Monoclinic Ca3CrNiO6 from first principles

The starting structure is that of Ca3CuRhO6 (C2/c), with Cu replaced by Cr, and Rh replaced by Ni.

Method
VASP relaxed the atoms and the lattice in PBE+U, with PBE PAW potentials (O, Ca_pv, Cr_pv, Ni_pv), a 520 eV cutoff, Gaussian smearing of 0.05 eV, U = 3.7 eV on Cr d, U = 6.2 eV on Ni d and 4×4×4 k-points along the computed cell's own vectors. r2SCAN was run once at that geometry, with no U, from the same starting spins. Its potential for Cr has the 3p shell in the core. The spins are collinear and spin–orbit coupling is left out, so no moment has an orbital part. An atom's moment is the part within a sphere round it, so the atoms' moments needn't add up to the cell's. In a test, such moments on V to Ni lay typically 0.2 to 0.4 μB from measured ordered moments. In a test, a search of spin orders like the one below ended with antiparallel spins for three in four known antiferromagnets, and with parallel ones for seven in eight ferromagnets.

Computing times, on virtual CPUs of a shared Intel Xeon server
Method | k-points | Work | Runs | Total CPU time
PBE+U (VASP) | 4×4×4 | 1 cell of 22 atoms, relaxed | 12 | 9.8 h
r2SCAN (VASP) | 4×4×4 | 1 cell of 22 atoms, fixed geometry | 1 | 76 min
A total includes any relaxation, mostly from another method's geometry, and further runs for band edges, spin states, other properties or references, whose cells and meshes can differ.

A machine-learned potential finds that the relaxed structure, once disturbed, distorts and gains about 31 meV per atom or more. The PBE+U formation energy is against the pure elements, each relaxed by the same method but with no U on Cr or Ni. It includes the fitted corrections of Wang et al. (2021) that the Materials Project uses: −0.687 eV for each O, −1.999 eV for each Cr and −2.541 eV for each Ni. In a test on known compounds, such values lay typically 0.05 eV per atom from measured enthalpies, and over 0.18 in one case of ten. It doesn't show whether the crystal is stable against other compounds.

Structure
The crystal is monoclinic, C2/c (No. 15), with a = 8.948 Å, b = 9.183 Å, c = 6.264 Å, β = 93.8°. These and the sites are of the conventional cell, and the computed one has 22 atoms.

Element | Site | Position | Spin moment in PBE+U (μB) | Spin moment in r2SCAN (μB)
O | 8f | 0.1212, 0.0823, 0.4148 | −0.02 | 0.03
O | 8f | 0.2228, 0.3051, 0.2089 | −0.09 | −0.04
O | 8f | 0.0516, 0.6457, 0.0302 | 0.03 | 0.09
Ca | 8f | 0.3187, 0.0636, 0.1203 | 0.01 | 0.02
Ca | 4e | 0, 0.1192, 3/4 | 0.01 | 0.02
Cr | 4e | 0, 0.2470, 1/4 | 2.92 | 2.80
Ni | 4d | 1/4, 3/4, 0 | 1.15 | 0.89

Results
Property | Method and value
Net spin moment of the 22-atom cell | PBE+U gives 8.00 μB, r2SCAN gives 8.00 μB
Formation energy | PBE+U gives −2.550 eV/atom
Volume | PBE+U gives 11.67 Å³ per atom

In PBE+U the state given has parallel spins, and a gap at the computed k-points. Its spins started with sizes of 4 μB on Cr and 3 μB on Ni. The crystal was first relaxed from a start with parallel spins, and two other patterns of signs were then tried at that geometry. The first state is the one given. The nearest other had antiparallel spins that don't cancel, with a net moment of 6.00 μB for this cell, and lay 8 meV per atom of Cr or Ni above it. So small a difference leaves the true order open. The relaxation kept the symmetry of the atoms and their starting spins. Any distortions of under 0.02 Å were then averaged out.